Trigonal Lu9Al3O2 from first principles

Lu9Al3O2 was derived from Sc9Al3O2 (P-3m1) by replacing Sc by Lu.

PBEsol: plane-wave DFT (VASP), gave the structure
PET-OMat-S: machine-learned potential, relaxed for itself

Computing times, on virtual CPUs of a shared Intel Xeon server
Method | k-points | One run
PBEsol (VASP) | 6×6×4 | 3.1 min on 8 CPUs
r2SCAN (VASP) | 6×6×4 | 6.1 min on 8 CPUs
HSE06 (VASP) | 3×3×2 | 43 min on 16 CPUs
PET-OMat-S | n/a | under 1 s on 1 CPU
One run is the wall time to compute the 14-atom cell from scratch, at fixed geometry with those k-points, plus any analysis of its bands, orbitals and charges, which differs between methods.

The density of states is a broadened average over interpolated bands, and can be 20% or more from the value at the Fermi level itself.

The crystal is trigonal (P-3m1). Its primitive cell in fractional coordinates:
a, b, c = 6.473, 6.473, 7.927 Å; α, β, γ = 90°, 90°, 120°
O 0.3333 0.6667 0.1623
O 0.6667 0.3333 0.8377
Al 0 0 0
Al 0.3333 0.6667 0.6677
Al 0.6667 0.3333 0.3323
Lu 0.5 0 0
Lu 0 0.5 0
Lu 0.5 0.5 0
Lu 0.1662 0.8338 0.3337
Lu 0.8338 0.1662 0.6663
Lu 0.1662 0.3323 0.3337
Lu 0.8338 0.6677 0.6663
Lu 0.6677 0.8338 0.3337
Lu 0.3323 0.1662 0.6663

Property | Method and value
Formation energy (eV/atom) | PBEsol gives −1.013
Volume per atom (Å³) | PBEsol gives 20.54, PET-OMat-S gives 21.25
Bulk modulus (GPa) | PET-OMat-S gives 74
Density of states within 0.4 eV of E_F (states/eV per atom) | PBEsol gives 0.70

It has no band gap in PBEsol, and the states at the Fermi level are mainly Lu d.

At 0 K, PET-OMat-S finds no imaginary vibration in a supercell of 56 atoms.